Relaxed structures: GaAlAs2

In GaAlAs2, one Ga atom in 7 was replaced by Si, Ge or Cd. All runs used one cell of 28 atoms, in which the atoms and the lattice relaxed.

Si substituting for Ga in GaAlAs2 (R3m), 1 in 7, relaxed in PBEsol (VASP):
{"group": "R3", "cell": {"a": 10.617, "c": 19.635}, "sites": [["Al", "3a", 0, 0, 0.2863], ["Al", "9b", 0.0486, 0.8093, 0.9515], ["Al", "9b", 0.1445, 0.4312, 0.2854], ["As", "3a", 0, 0, 0.4111], ["As", "3a", 0, 0, 0.9074], ["As", "9b", 0.0472, 0.8087, 0.5772], ["As", "9b", 0.0501, 0.8126, 0.0767], ["As", "9b", 0.1416, 0.4291, 0.9119], ["As", "9b", 0.1463, 0.4333, 0.4116], ["Ga", "9b", 0.0457, 0.8075, 0.4522], ["Ga", "9b", 0.1457, 0.4285, 0.7868], ["Si", "3a", 0, 0, 0.7848]]}

Ge substituting for Ga in GaAlAs2 (R3m), 1 in 7, relaxed in PBEsol (VASP):
{"group": "R3", "cell": {"a": 10.646, "c": 19.708}, "sites": [["Al", "3a", 0, 0, 0.2858], ["Al", "9b", 0.0485, 0.8086, 0.9524], ["Al", "9b", 0.1431, 0.4286, 0.285], ["As", "3a", 0, 0, 0.4109], ["As", "3a", 0, 0, 0.9128], ["As", "9b", 0.0477, 0.8097, 0.0771], ["As", "9b", 0.0479, 0.8096, 0.5777], ["As", "9b", 0.1393, 0.4237, 0.4101], ["As", "9b", 0.1428, 0.4291, 0.9107], ["Ga", "9b", 0.0453, 0.8087, 0.4528], ["Ga", "9b", 0.1445, 0.4302, 0.7859], ["Ge", "3a", 0, 0, 0.7853]]}

Cd substituting for Ga in GaAlAs2 (R3m), 1 in 7, relaxed in PBEsol (VASP):
{"group": "R3", "cell": {"a": 10.635, "c": 19.824}, "sites": [["Al", "3a", 0, 0, 0.8579], ["Al", "9b", 0.0493, 0.2417, 0.5246], ["Al", "9b", 0.1424, 0.7142, 0.8561], ["As", "3a", 0, 0, 0.2252], ["As", "3a", 0, 0, 0.7326], ["As", "9b", 0.0495, 0.2382, 0.9007], ["As", "9b", 0.0505, 0.2495, 0.4014], ["As", "9b", 0.139, 0.712, 0.7318], ["As", "9b", 0.144, 0.7153, 0.2316], ["Cd", "3a", 0, 0, 0.3553], ["Ga", "9b", 0.0447, 0.2362, 0.0246], ["Ga", "9b", 0.1445, 0.7145, 0.3557]]}
